Orthorhombic V3BC3 from first principles

This crystal was modelled from V3B4 (Immm) by replacing 75% of the B by C in an ordered pattern.

Structure relaxed by r2SCAN in the program VASP. Also run on that structure: the hybrid HISS (our DFT code). Relaxed separately: PBEsol (VASP).

Computing times, on virtual CPUs of a shared AMD EPYC server
Method | k-points | One run
r2SCAN (VASP) | 12×12×12 | not given
PBEsol (VASP) | 12×12×12 | not given
r2SCAN+rVV10 (our DFT code) | 12×12×12 | 57 s on 1 CPU
HISS (our DFT code) | 10×10×10 | 2.6 min on 6 CPUs
RPA@r2SCAN (VASP) | n/a | not given
One run is the wall time to compute the 7-atom cell from scratch, at fixed geometry with those k-points, plus any analysis of its bands, orbitals and charges, which differs between methods. The RPA's time for a cell covers about twenty starts of its program, on the primitive cell and several k-meshes, which count as one run.

A machine-learned potential finds that this structure, once disturbed, distorts and gains at least 122 meV per atom. The formation energy's elemental references include diamond-cubic C. Optical values are for the mean permittivity over polarisations, from direct transitions, broadened by 0.1 eV or more, and lack excitons, local fields and phonons. They have a k-mesh of their own (18×18×18), which can leave them a few per cent off. Free electrons have Gaussian fillings of 0.2 eV here, and an assumed damping of 0.1 eV. In tests on known metals, the reflectance of orange or red light was typically 5 points off, but up to 30 in coloured ones such as copper and gold. In tests on known crystals, the index and extinction at 193 nm were typically 0.1 off, and at times 0.6. HISS tends to make a metal's bands too wide and its moments too large, so a GGA is often nearer to measurement. HISS is a doubly range-separated hybrid on PBE, with exact exchange only at middle range. The density of states is a broadened average over interpolated bands, and can be 20% or more from the value at the Fermi level itself.

{"space_group": "Imm2 (No. 44)", "abc_angstrom": [2.751, 3.313, 12.291], "angles": [90, 90, 90], "sites": [["C", "2a", 0, 0, 0.5671], ["B", "2a", 0, 0, 0.4343], ["C", "2b", 0, 0.5, 0.1397], ["C", "2b", 0.5, 0, 0.3629], ["V", "2a", 0, 0, 0.9995], ["V", "2b", 0, 0.5, 0.3139], ["V", "2b", 0.5, 0, 0.1826]]}

Formation energy (eV/atom): r2SCAN gives −0.056, PBEsol gives −0.111
Volume per atom (Å³): r2SCAN gives 8.00, PBEsol gives 7.82
Reflectance at 589 nm (%): r2SCAN gives 69.0, PBEsol gives 69.5
Refractive index at 589 nm: r2SCAN gives 1.99, PBEsol gives 1.94
Extinction coefficient at 193 nm: r2SCAN gives 1.91, PBEsol gives 1.98
Density of states within 0.4 eV of E_F (states/eV per atom): r2SCAN gives 0.65, HISS gives 0.41, PBEsol gives 0.64

It has no band gap in r2SCAN, and the states at the Fermi level are mainly V d. It has none in HISS either.

At 0 K, the machine-learned potential PET-OMat-S finds it unstable against strain. The RPA's numerical error is about 5 meV per atom in a crystal with a clear gap and 15 in one without, or at times three times that, so it doesn't resolve smaller differences. In RPA@r2SCAN (VASP), at the r2SCAN geometry, this crystal's formation energy from the elements is −0.003 eV/atom.